Relaxed structures: LaYO3

In LaYO3, every La atom was replaced by In or Lu. Each began in the structure of LaYO3, and the atoms and the lattice relaxed within its symmetry.

InYO3 (P3m1), held on the lattice of LaYO3, relaxed in PBEsol (VASP):
{"group": "P3m1", "cell": {"a": 3.779, "c": 5.912}, "sites": [["In", "1b", "1/3", "2/3", 0.729], ["O", "1a", 0, 0, 0.6672], ["O", "1b", "1/3", "2/3", 0.3549], ["O", "1c", "2/3", "1/3", 0.0193], ["Y", "1a", 0, 0, 0.2296]]}
